Computed properties of TiNb3GeSi7 (C2)

This crystal was derived from Ti4GeSi7 (C2; itself made from TiSi2 by substitution) by replacing 75% of the Ti by Nb in an ordered pattern.

Method
VASP relaxed the cell in r2SCAN, with PBE PAW potentials (Si, Ti_sv, Ge_d, Nb_sv), a 500 eV cutoff, Gaussian smearing of 0.1 eV. A copy was also relaxed with PBEsol (VASP) and the machine-learned potential PET-OMAD-S.

Computing times, on virtual CPUs of a shared Intel Xeon server
Method | k-points | One run
r2SCAN (VASP) | 5×5×7 | 3.5 min on 4 CPUs
PBEsol (VASP) | 5×5×7 | 4 min on 2 CPUs
LAK (VASP) | 5×5×7 | 9.8 min on 2 CPUs
PET-OMAD-S | n/a | under 1 s on 1 CPU
One run is the wall time to compute the 12-atom cell from scratch, at fixed geometry with those k-points, plus any analysis of its bands, orbitals and charges, which differs between methods.

The density of states is a broadened average over interpolated bands, and can be 20% or more from the value at the Fermi level itself.

Structure
The crystal is monoclinic, C2 (No. 5), with a = 8.662 Å, b = 8.435 Å, c = 4.816 Å, β = 90.0°. Its sites are Si 4c (0.252, 0.095, 0.248), 4c (0.251, 0.407, 0.241), 2b (0, 0.655, 1/2), 2a (0, 0.844, 0), 2a (0, 0.151, 0); Nb 4c (0.248, 0.749, 0.249), 2b (0, 0.999, 1/2); Ti 2a (0, 0.503, 0); Ge 2b (0, 0.348, 1/2).

Properties
Property | Method and value
Formation energy (eV/atom) | r2SCAN gives −0.483, PBEsol gives −0.615, PET-OMAD-S gives −0.635
Volume per atom (Å³) | r2SCAN gives 14.66, PBEsol gives 14.43, PET-OMAD-S gives 14.46
Bulk modulus (GPa) | PET-OMAD-S gives 153
Density of states within 0.4 eV of E_F (states/eV per atom) | r2SCAN gives 0.31, PBEsol gives 0.35

It has no band gap in r2SCAN, and the states at the Fermi level are mainly Nb d and Ti d.

Stability
At 0 K, PET-OMAD-S finds no imaginary vibration in a supercell of 24 atoms. Its r2SCAN energy of mixing from Ti4GeSi7 and Nb4GeSi7 in the C2 structure is −4 meV/atom.